Relaxed structures: HfTiSi2O8

One point defect at a time was put into HfTiSi2O8: O vacancy (site 2 of 3); Hf vacancy. The perfect cell has 48 atoms. Its lattice was held, and the atoms relaxed.

HfTiSi2O8 (C222), relaxed in HSE06:
{"group": "C222", "cell": {"a": 5.161, "b": 9.513, "c": 5.169}, "sites": [["Hf", "2a", 0, 0, 0], ["O", "4g", 0, 0.2216, 0], ["O", "4h", 0, 0.2817, 0.5], ["O", "8l", 0.2431, 0.4328, 0.7392], ["Si", "4k", 0.25, 0.25, 0.7434], ["Ti", "2c", 0, 0.5, 0.5]]}

A neutral Hf vacancy in HfTiSi2O8 (C222), 48-atom cell, spin-polarized, relaxed in HSE06:
{"group": "F222", "cell": {"a": 10.322, "b": 10.339, "c": 19.026}, "sites": [["Hf", "4b", 0, 0, 0.5], ["Hf", "8i", 0.25, 0.0042, 0.25], ["O", "8g", 0, 0, 0.1146], ["O", "8g", 0, 0, 0.3861], ["O", "8h", 0.25, 0.25, 0.1388], ["O", "8h", 0.25, 0.25, 0.6135], ["O", "16k", 0.0002, 0.2496, 0.6421], ["O", "16k", 0.1106, 0.1235, 0.2185], ["O", "16k", 0.1259, 0.1304, 0.7167], ["O", "16k", 0.1268, 0.1265, 0.5373], ["O", "16k", 0.1444, 0.1515, 0.0423], ["O", "16k", 0.2491, 0.0068, 0.1396], ["Si", "16k", 0.1063, 0.1135, 0.1248], ["Si", "16k", 0.1222, 0.1268, 0.6265], ["Ti", "8h", 0.25, 0.25, 0.5085], ["Ti", "8j", 0.0041, 0.25, 0.75]]}

A neutral Hf vacancy in HfTiSi2O8 (C222), 48-atom cell, spin-polarized, relaxed in PBEsol:
{"group": "F222", "cell": {"a": 10.326, "b": 10.336, "c": 19.144}, "sites": [["Hf", "4b", 0, 0, 0.5], ["Hf", "8i", 0.25, 0.003, 0.25], ["O", "8g", 0, 0, 0.1188], ["O", "8g", 0, 0, 0.3865], ["O", "8h", 0.25, 0.25, 0.1331], ["O", "8h", 0.25, 0.25, 0.6129], ["O", "16k", 0.0014, 0.2495, 0.8588], ["O", "16k", 0.1154, 0.126, 0.2178], ["O", "16k", 0.1237, 0.1299, 0.717], ["O", "16k", 0.1264, 0.1272, 0.5367], ["O", "16k", 0.1411, 0.1448, 0.0391], ["O", "16k", 0.2485, 0.0002, 0.1393], ["Si", "16k", 0.1128, 0.1178, 0.1244], ["Si", "16k", 0.124, 0.1265, 0.6263], ["Ti", "8h", 0.25, 0.25, 0.5068], ["Ti", "8j", 0.0016, 0.25, 0.75]]}

A neutral Hf vacancy in HfTiSi2O8 (C222), 48-atom cell, spin-polarized, relaxed in r2SCAN:
{"group": "F222", "cell": {"a": 10.329, "b": 10.339, "c": 19.077}, "sites": [["Hf", "4b", 0, 0, 0.5], ["Hf", "8i", 0.25, 0.0032, 0.25], ["O", "8g", 0, 0, 0.1181], ["O", "8g", 0, 0, 0.3856], ["O", "8h", 0.25, 0.25, 0.1359], ["O", "8h", 0.25, 0.25, 0.6141], ["O", "16k", 0.0018, 0.2494, 0.8591], ["O", "16k", 0.1144, 0.1252, 0.2179], ["O", "16k", 0.124, 0.1298, 0.7171], ["O", "16k", 0.1261, 0.1269, 0.5372], ["O", "16k", 0.1424, 0.1468, 0.0402], ["O", "16k", 0.2483, 0.0004, 0.1389], ["Si", "16k", 0.1102, 0.1165, 0.1243], ["Si", "16k", 0.1236, 0.1268, 0.6265], ["Ti", "8h", 0.25, 0.25, 0.5075], ["Ti", "8j", 0.0019, 0.25, 0.75]]}

A neutral Hf vacancy in HfTiSi2O8 (C222), 48-atom cell, spin-polarized, relaxed in r2SCAN+D3(BJ)-ATM:
{"group": "F222", "cell": {"a": 10.321, "b": 10.325, "c": 19.04}, "sites": [["Hf", "4b", 0, 0, 0.5], ["Hf", "8j", 0.0033, 0.25, 0.75], ["O", "8g", 0, 0, 0.1181], ["O", "8g", 0, 0, 0.3855], ["O", "8h", 0.25, 0.25, 0.1143], ["O", "8h", 0.25, 0.25, 0.6355], ["O", "16k", 0.0005, 0.2484, 0.8613], ["O", "16k", 0.1255, 0.1146, 0.7823], ["O", "16k", 0.1269, 0.1262, 0.4629], ["O", "16k", 0.1297, 0.1238, 0.2829], ["O", "16k", 0.1464, 0.1421, 0.9601], ["O", "16k", 0.2494, 0.0018, 0.1407], ["Si", "16k", 0.1166, 0.1102, 0.8759], ["Si", "16k", 0.1268, 0.1236, 0.3735], ["Ti", "8h", 0.25, 0.25, 0.0076], ["Ti", "8i", 0.25, 0.0018, 0.25]]}
